Relaxed structures: SnSe

Films of SnSe with (110) faces were cut to different thicknesses. Each has the bulk's composition, and bare surfaces. The in-plane lattice was held at the bulk's, and all atoms relaxed.

SnSe (I4/mmm), relaxed in r2SCAN (VASP):
{"group": "I4/mmm", "cell": {"a": 4.269, "c": 13.037}, "sites": [["Se", "4e", 0, 0, 0.3485], ["Sn", "4e", 0, 0, 0.1412]]}

The (110) surface of SnSe (I4/mmm), 6.0 Å film, relaxed in r2SCAN (VASP):
8
Lattice="7.1836 0.0713 0 -2.5916 5.4535 0 0 0 16.0169" pbc="T T F"
Se 1.692 0.886 6.62
Se 2.836 4.772 6.62
Sn 4.153 2.055 6.675
Sn 0.375 3.603 6.675
Sn 1.671 0.876 9.341
Sn 2.857 4.782 9.341
Se 4.132 2.046 9.397
Se 0.396 3.613 9.397

The (110) surface of SnSe (I4/mmm), 6.0 Å film, relaxed in PBEsol (VASP):
8
Lattice="6.9501 0.0121 0 -2.5514 5.369 0 0 0 16.0169" pbc="T T F"
Se 1.585 0.834 6.588
Se 2.752 4.679 6.588
Sn 4.054 2.007 6.711
Sn 0.282 3.505 6.711
Sn 1.558 0.821 9.305
Sn 2.778 4.692 9.305
Se 4.027 1.994 9.428
Se 0.309 3.518 9.428

The (110) surface of SnSe (I4/mmm), 9.1 Å film, relaxed in r2SCAN (VASP):
12
Lattice="7.1836 0.0713 0 -2.5916 5.4535 0 0 0 19.0338" pbc="T T F"
Se 1.735 0.906 6.603
Sn 4.105 2.033 6.644
Sn 0.424 3.626 6.644
Se 2.794 4.752 6.603
Sn 1.539 0.813 9.517
Se 4.077 2.019 9.517
Se 0.452 3.639 9.517
Sn 2.989 4.845 9.517
Se 1.735 0.906 12.431
Sn 4.105 2.033 12.39
Sn 0.424 3.626 12.39
Se 2.794 4.752 12.431

The (110) surface of SnSe (I4/mmm), 9.1 Å film, relaxed in PBEsol (VASP):
12
Lattice="6.9501 0.0121 0 -2.5514 5.369 0 0 0 19.0338" pbc="T T F"
Se 1.599 0.841 6.625
Se 2.737 4.672 6.625
Sn 3.985 1.975 6.669
Sn 0.351 3.538 6.669
Sn 1.461 0.775 9.517
Se 4.003 1.983 9.517
Se 0.333 3.53 9.517
Sn 2.875 4.738 9.517
Se 1.599 0.841 12.409
Sn 3.985 1.975 12.365
Sn 0.351 3.538 12.365
Se 2.737 4.672 12.409

The (110) surface of SnSe (I4/mmm), 12.1 Å film, relaxed in r2SCAN (VASP):
16
Lattice="7.1836 0.0713 0 -2.5916 5.4535 0 0 0 22.0507" pbc="T T F"
Se 1.708 0.894 6.517
Se 2.821 4.765 6.517
Sn 4.138 2.048 6.617
Sn 0.391 3.61 6.617
Sn 1.612 0.848 9.296
Sn 2.916 4.81 9.296
Se 4.086 2.024 9.387
Se 0.442 3.635 9.387
Se 1.738 0.908 12.664
Se 2.79 4.75 12.664
Sn 4.212 2.084 12.755
Sn 0.316 3.575 12.755
Sn 1.686 0.883 15.434
Sn 2.842 4.775 15.434
Se 4.116 2.038 15.534
Se 0.412 3.62 15.534

The (110) surface of SnSe (I4/mmm), 12.1 Å film, relaxed in PBEsol (VASP):
16
Lattice="6.9501 0.0121 0 -2.5514 5.369 0 0 0 22.0507" pbc="T T F"
Se 1.59 0.836 6.598
Se 2.746 4.676 6.598
Sn 4.022 1.992 6.717
Sn 0.314 3.521 6.717
Sn 1.514 0.8 9.393
Sn 2.822 4.713 9.393
Se 4.004 1.983 9.494
Se 0.332 3.529 9.494
Se 1.608 0.845 12.557
Se 2.728 4.668 12.557
Sn 4.098 2.028 12.657
Sn 0.238 3.484 12.657
Sn 1.59 0.836 15.334
Sn 2.746 4.676 15.334
Se 4.021 1.992 15.453
Se 0.315 3.521 15.453
